Computed properties of SrThI6 (R-3)

SrThI6 was built from SrThCl6 (R-3) by replacing Cl by I.

r2SCAN: meta-GGA DFT (our DFT code), gave the structure
HSE06: hybrid DFT (our DFT code), relaxed for itself
PBEsol: plane-wave DFT (our DFT code), relaxed for itself
PBEsol+SOC: plane-wave DFT (VASP), at the r2SCAN geometry

Computing times, on virtual CPUs of a shared AMD EPYC server
Method | k-points | One run
r2SCAN (our DFT code) | 4×4×4 | 68 s on 1 CPU
r2SCAN (VASP) | 4×4×4 | not given
PBEsol (our DFT code) | 4×4×4 | 27 s on 1 CPU
PBEsol+SOC (VASP) | 4×4×4 | not given
revTPSS (VASP) | 4×4×4 | not given
HSE06 (our DFT code) | 4×4×4 | 54 s on 4 CPUs
r2SCAN0 (VASP) | 3×3×3 | not given
One run is the wall time to compute the 8-atom cell from scratch, at fixed geometry with those k-points, plus any analysis of its bands, orbitals and charges, which differs between methods. Semilocal runs correct the energies, forces and stresses of r2SCAN0 (VASP) for a coarse k-mesh, and a single run's time leaves them out.

The formation energy's elemental references include the I2 molecule.

The crystal is trigonal (R-3). Its primitive cell in extended XYZ format, in Å:
8
Lattice="3.9045 -7.2269 -2.2543 0 -7.2269 4.5085 -3.9045 -7.2269 -2.2543" pbc="T T T"
I 1.174 -9.083 -2.241
I -1.174 -12.597 2.241
I -2.527 -9.083 0.103
I 2.527 -12.597 -0.103
I 1.353 -9.083 2.137
I -1.353 -12.597 -2.137
Sr 0 0 0
Th 0 -10.84 0

Sr has 6 I at 3.30 Å; Th has 6 I at 3.08 Å.

Property | Method and value
Band gap (eV) | r2SCAN gives 3.48, HSE06 gives 4.14, PBEsol gives 3.15, PBEsol+SOC gives 2.69
Formation energy (eV/atom) | r2SCAN gives −1.785, HSE06 gives −1.661, PBEsol gives −1.582
Volume per atom (Å³) | r2SCAN gives 47.71, HSE06 gives 48.67, PBEsol gives 44.92
Mean static permittivity | PBEsol gives 8.5
Bulk modulus (GPa) | PBEsol gives 11
Harmonic-mean hole mass (m_e) | PBEsol+SOC gives 1.00
Long-wavelength refractive index | PBEsol gives 2.07

In r2SCAN the gap is nearly direct; the valence edge is mainly I p; the conduction edge is mainly Th f. r2SCAN0 typically makes a semiconductor's gap 0.7 eV too wide. The hybrid r2SCAN0 in the program VASP disagrees on the band gap, giving 5.19 eV.

At 0 K, r2SCAN finds no imaginary vibration at the zone centre.